Relaxed structures: BaCaMgAu2

In BaCaMgAu2, one Mg atom in 5 was replaced by Zn, Ag or Cd. All runs used one cell of 25 atoms, in which the atoms and the lattice relaxed.

BaCaMgAu2 (I-4m2), relaxed in PBEsol (our DFT code):
{"group": "I-4m2", "cell": {"a": 4.571, "c": 12.952}, "sites": [["Au", "4e", 0, 0, 0.3908], ["Ba", "2a", 0, 0, 0], ["Ca", "2c", 0, 0.5, 0.25], ["Mg", "2d", 0, 0.5, 0.75]]}

BaCaMgAu2 (I-4m2), relaxed in vdW-DF2 (VASP):
{"group": "I-4m2", "cell": {"a": 4.709, "c": 13.958}, "sites": [["Au", "4e", 0, 0, 0.382], ["Ba", "2a", 0, 0, 0], ["Ca", "2c", 0, 0.5, 0.25], ["Mg", "2d", 0, 0.5, 0.75]]}

BaCaMgAu2 (I-4m2), relaxed in HSE06 (our DFT code):
{"group": "I-4m2", "cell": {"a": 4.65, "c": 13.283}, "sites": [["Au", "4e", 0, 0, 0.3903], ["Ba", "2a", 0, 0, 0], ["Ca", "2c", 0, 0.5, 0.25], ["Mg", "2d", 0, 0.5, 0.75]]}

Zn substituting for Mg in BaCaMgAu2 (I-4m2), 1 in 5, relaxed in r2SCAN (our DFT code):
{"group": "I-4", "cell": {"a": 10.243, "c": 13.216}, "sites": [["Au", "4e", 0, 0, 0.3876], ["Au", "8g", 0.1008, 0.2943, 0.8954], ["Au", "8g", 0.1048, 0.2991, 0.1139], ["Ba", "2a", 0, 0, 0], ["Ba", "8g", 0.0987, 0.3013, 0.4996], ["Ca", "2c", 0, 0.5, 0.25], ["Ca", "8g", 0.0979, 0.7867, 0.7486], ["Mg", "8g", 0.0941, 0.8028, 0.2486], ["Zn", "2d", 0, 0.5, 0.75]]}

Zn substituting for Mg in BaCaMgAu2 (I-4m2), 1 in 5, relaxed in PBEsol (our DFT code):
{"group": "I-4", "cell": {"a": 10.132, "c": 13.024}, "sites": [["Au", "4e", 0, 0, 0.39], ["Au", "8g", 0.0988, 0.2979, 0.8954], ["Au", "8g", 0.1046, 0.2992, 0.1121], ["Ba", "2a", 0, 0, 0], ["Ba", "8g", 0.0995, 0.3013, 0.4997], ["Ca", "2c", 0, 0.5, 0.25], ["Ca", "8g", 0.098, 0.788, 0.7484], ["Mg", "8g", 0.0948, 0.8028, 0.2483], ["Zn", "2d", 0, 0.5, 0.75]]}

Zn substituting for Mg in BaCaMgAu2 (I-4m2), 1 in 5, relaxed in vdW-DF2 (VASP):
{"group": "I-4", "cell": {"a": 10.467, "c": 14.087}, "sites": [["Au", "4e", 0, 0, 0.3731], ["Au", "8g", 0.1082, 0.3001, 0.1224], ["Au", "8g", 0.1084, 0.281, 0.8937], ["Ba", "2a", 0, 0, 0], ["Ba", "8g", 0.0951, 0.2992, 0.4989], ["Ca", "2c", 0, 0.5, 0.25], ["Ca", "8g", 0.0972, 0.7813, 0.75], ["Mg", "8g", 0.0918, 0.8028, 0.2474], ["Zn", "2d", 0, 0.5, 0.75]]}

Zn substituting for Mg in BaCaMgAu2 (I-4m2), 1 in 5, relaxed in HSE06 (our DFT code):
{"group": "I-4", "cell": {"a": 10.324, "c": 13.342}, "sites": [["Au", "4e", 0, 0, 0.3888], ["Au", "8g", 0.1009, 0.2945, 0.8958], ["Au", "8g", 0.1044, 0.2991, 0.1127], ["Ba", "2a", 0, 0, 0], ["Ba", "8g", 0.0988, 0.3013, 0.4995], ["Ca", "2c", 0, 0.5, 0.25], ["Ca", "8g", 0.0982, 0.788, 0.7487], ["Mg", "8g", 0.0946, 0.8026, 0.2487], ["Zn", "2d", 0, 0.5, 0.75]]}

Ag substituting for Mg in BaCaMgAu2 (I-4m2), 1 in 5, relaxed in r2SCAN (our DFT code):
{"group": "I-4", "cell": {"a": 10.257, "c": 13.225}, "sites": [["Ag", "2d", 0, 0.5, 0.75], ["Au", "4e", 0, 0, 0.3869], ["Au", "8g", 0.1056, 0.285, 0.8991], ["Au", "8g", 0.1067, 0.2989, 0.1159], ["Ba", "2a", 0, 0, 0], ["Ba", "8g", 0.0968, 0.3023, 0.4998], ["Ca", "2c", 0, 0.5, 0.25], ["Ca", "8g", 0.0969, 0.7833, 0.7482], ["Mg", "8g", 0.0926, 0.8033, 0.2485]]}

Ag substituting for Mg in BaCaMgAu2 (I-4m2), 1 in 5, relaxed in PBEsol (our DFT code):
{"group": "I-4", "cell": {"a": 10.137, "c": 13.044}, "sites": [["Ag", "2d", 0, 0.5, 0.75], ["Au", "4e", 0, 0, 0.3897], ["Au", "8g", 0.1039, 0.2877, 0.8993], ["Au", "8g", 0.1067, 0.2989, 0.1142], ["Ba", "2a", 0, 0, 0], ["Ba", "8g", 0.0975, 0.3029, 0.5001], ["Ca", "2c", 0, 0.5, 0.25], ["Ca", "8g", 0.0969, 0.7842, 0.7477], ["Mg", "8g", 0.0929, 0.8033, 0.2482]]}

Ag substituting for Mg in BaCaMgAu2 (I-4m2), 1 in 5, relaxed in vdW-DF2 (VASP):
{"group": "I-4", "cell": {"a": 10.481, "c": 14.067}, "sites": [["Ag", "2d", 0, 0.5, 0.75], ["Au", "4e", 0, 0, 0.3716], ["Au", "8g", 0.1098, 0.3006, 0.1231], ["Au", "8g", 0.1117, 0.2761, 0.8958], ["Ba", "2a", 0, 0, 0], ["Ba", "8g", 0.0934, 0.3, 0.4995], ["Ca", "2c", 0, 0.5, 0.25], ["Ca", "8g", 0.0964, 0.779, 0.7501], ["Mg", "8g", 0.0908, 0.8028, 0.2469]]}

Ag substituting for Mg in BaCaMgAu2 (I-4m2), 1 in 5, relaxed in HSE06 (our DFT code):
{"group": "I-4", "cell": {"a": 10.341, "c": 13.347}, "sites": [["Ag", "2d", 0, 0.5, 0.75], ["Au", "4e", 0, 0, 0.388], ["Au", "8g", 0.1059, 0.2848, 0.8994], ["Au", "8g", 0.1063, 0.2989, 0.1146], ["Ba", "2a", 0, 0, 0], ["Ba", "8g", 0.0967, 0.3023, 0.4997], ["Ca", "2c", 0, 0.5, 0.25], ["Ca", "8g", 0.0972, 0.7845, 0.7483], ["Mg", "8g", 0.0931, 0.8031, 0.2485]]}

Cd substituting for Mg in BaCaMgAu2 (I-4m2), 1 in 5, relaxed in r2SCAN (our DFT code):
{"group": "I-4", "cell": {"a": 10.302, "c": 13.195}, "sites": [["Au", "4e", 0, 0, 0.3884], ["Au", "8g", 0.1037, 0.2996, 0.113], ["Au", "8g", 0.105, 0.2887, 0.8949], ["Ba", "2a", 0, 0, 0], ["Ba", "8g", 0.0978, 0.3017, 0.5002], ["Ca", "2c", 0, 0.5, 0.25], ["Ca", "8g", 0.0986, 0.7925, 0.749], ["Cd", "2d", 0, 0.5, 0.75], ["Mg", "8g", 0.0962, 0.8011, 0.2492]]}

Cd substituting for Mg in BaCaMgAu2 (I-4m2), 1 in 5, relaxed in PBEsol (our DFT code):
{"group": "I-4", "cell": {"a": 10.187, "c": 13.012}, "sites": [["Au", "4e", 0, 0, 0.3905], ["Au", "8g", 0.1036, 0.2995, 0.1116], ["Au", "8g", 0.1038, 0.2905, 0.8953], ["Ba", "2a", 0, 0, 0], ["Ba", "8g", 0.0983, 0.3021, 0.5004], ["Ca", "2c", 0, 0.5, 0.25], ["Ca", "8g", 0.0986, 0.7931, 0.7488], ["Cd", "2d", 0, 0.5, 0.75], ["Mg", "8g", 0.0964, 0.8011, 0.2491]]}

Cd substituting for Mg in BaCaMgAu2 (I-4m2), 1 in 5, relaxed in vdW-DF2 (VASP):
{"group": "I-4", "cell": {"a": 10.533, "c": 14.014}, "sites": [["Au", "4e", 0, 0, 0.3757], ["Au", "8g", 0.1065, 0.3012, 0.121], ["Au", "8g", 0.1112, 0.2777, 0.8916], ["Ba", "2a", 0, 0, 0], ["Ba", "8g", 0.0952, 0.2998, 0.4997], ["Ca", "2c", 0, 0.5, 0.25], ["Ca", "8g", 0.0985, 0.7887, 0.7503], ["Cd", "2d", 0, 0.5, 0.75], ["Mg", "8g", 0.0938, 0.8012, 0.2489]]}

Cd substituting for Mg in BaCaMgAu2 (I-4m2), 1 in 5, relaxed in HSE06 (our DFT code):
{"group": "I-4", "cell": {"a": 10.379, "c": 13.321}, "sites": [["Au", "4e", 0, 0, 0.3895], ["Au", "8g", 0.1035, 0.2996, 0.1118], ["Au", "8g", 0.1049, 0.2892, 0.8953], ["Ba", "2a", 0, 0, 0], ["Ba", "8g", 0.0979, 0.3017, 0.5001], ["Ca", "2c", 0, 0.5, 0.25], ["Ca", "8g", 0.0988, 0.7934, 0.7491], ["Cd", "2d", 0, 0.5, 0.75], ["Mg", "8g", 0.0967, 0.8009, 0.249]]}
